Relaxed structures: NaLaO2

Films of NaLaO2 with (11-20) faces were cut to different thicknesses. Each has the bulk's composition, and bare surfaces. The in-plane lattice was held at the bulk's, and all atoms relaxed.

NaLaO2 (R-3m), relaxed in r2SCAN (VASP):
{"group": "R-3m", "cell": {"a": 3.662, "c": 16.551}, "sites": [["La", "3b", 0, 0, 0.5], ["Na", "3a", 0, 0, 0], ["O", "6c", 0, 0, 0.2401]]}

NaLaO2 (R-3m), relaxed in PBE+D3(BJ) (CP2K):
{"group": "R-3m", "cell": {"a": 3.667, "c": 16.504}, "sites": [["La", "3b", 0, 0, 0.5], ["Na", "3a", 0, 0, 0], ["O", "6c", 0, 0, 0.2405]]}

The (11-20) surface of NaLaO2 (R-3m), 5.4 Å film, relaxed in r2SCAN (VASP):
12
Lattice="5.9075 0.0267 0 -2.2968 5.9124 0 0 0 16.6203" pbc="T T F"
La 2.954 0.013 6.533
O 1.17 1.377 6.669
O 2.441 4.562 6.669
Na -1.148 2.956 6.81
Na 0 0 8.31
O 3.764 1.398 8.31
La 1.805 2.97 8.31
O -0.153 4.541 8.31
Na -1.148 2.956 9.81
O 1.17 1.377 9.952
O 2.441 4.562 9.952
La 2.954 0.013 10.088

The (11-20) surface of NaLaO2 (R-3m), 5.4 Å film, relaxed in LDA (GPAW):
12
Lattice="5.7803 0.0024 0 -2.2714 5.8469 0 0 0 16.6203" pbc="T T F"
La 2.89 0.001 6.547
O 1.124 1.355 6.691
O 2.385 4.494 6.691
Na -1.136 2.923 6.825
Na 0 0 8.31
O 3.668 1.353 8.31
La 1.754 2.925 8.31
O -0.159 4.496 8.31
Na -1.136 2.923 9.796
O 1.124 1.355 9.93
O 2.385 4.494 9.93
La 2.89 0.001 10.073

The (11-20) surface of NaLaO2 (R-3m), 5.4 Å film, relaxed in PBE+D3(BJ) (CP2K):
12
Lattice="5.8946 0.0184 0 -2.3001 5.9209 0 0 0 16.6203" pbc="T T F"
La 2.947 0.009 6.52
O 1.147 1.393 6.645
O 2.448 4.546 6.645
Na -1.15 2.96 6.793
Na 0 0 8.31
O 3.745 1.376 8.31
La 1.797 2.97 8.31
O -0.151 4.563 8.31
Na -1.15 2.96 9.827
O 1.147 1.393 9.976
O 2.448 4.546 9.976
La 2.947 0.009 10.101

The (11-20) surface of NaLaO2 (R-3m), 7.2 Å film, relaxed in r2SCAN (VASP):
16
Lattice="5.9075 0.0267 0 -2.2968 5.9124 0 0 0 18.4304" pbc="T T F"
La 2.954 0.013 6.517
O 1.106 1.416 6.734
O 2.504 4.523 6.734
Na -1.148 2.956 6.862
O 3.731 1.396 8.132
O -0.12 4.543 8.132
Na 0 0 8.159
La 1.805 2.97 8.22
La 2.954 0.013 10.211
O 1.028 1.587 10.299
Na -1.148 2.956 10.271
O 2.582 4.352 10.299
Na 0 0 11.568
O 3.653 1.567 11.697
O -0.042 4.372 11.697
La 1.805 2.97 11.913

The (11-20) surface of NaLaO2 (R-3m), 7.2 Å film, relaxed in LDA (GPAW):
16
Lattice="5.7803 0.0024 0 -2.2714 5.8469 0 0 0 18.4304" pbc="T T F"
La 2.89 0.001 6.536
O 1.074 1.385 6.765
O 2.435 4.464 6.765
Na -1.136 2.923 6.872
Na 0 0 8.195
O 3.643 1.363 8.154
La 1.754 2.925 8.25
O -0.134 4.486 8.154
La 2.89 0.001 10.181
Na -1.136 2.923 10.235
O 1.001 1.562 10.277
O 2.508 4.287 10.277
Na 0 0 11.559
O 3.57 1.541 11.666
O -0.061 4.309 11.666
La 1.754 2.925 11.894

The (11-20) surface of NaLaO2 (R-3m), 7.2 Å film, relaxed in PBE+D3(BJ) (CP2K):
16
Lattice="5.8946 0.0184 0 -2.3001 5.9209 0 0 0 18.4304" pbc="T T F"
La 2.947 0.009 6.511
O 1.089 1.423 6.697
O 2.506 4.516 6.697
Na -1.15 2.96 6.785
O 3.724 1.396 8.138
O -0.129 4.543 8.138
Na 0 0 8.192
La 1.797 2.97 8.202
La 2.947 0.009 10.229
Na -1.15 2.96 10.238
O 1.021 1.583 10.292
O 2.574 4.357 10.292
Na 0 0 11.645
O 3.656 1.556 11.734
O -0.061 4.384 11.734
La 1.797 2.97 11.92
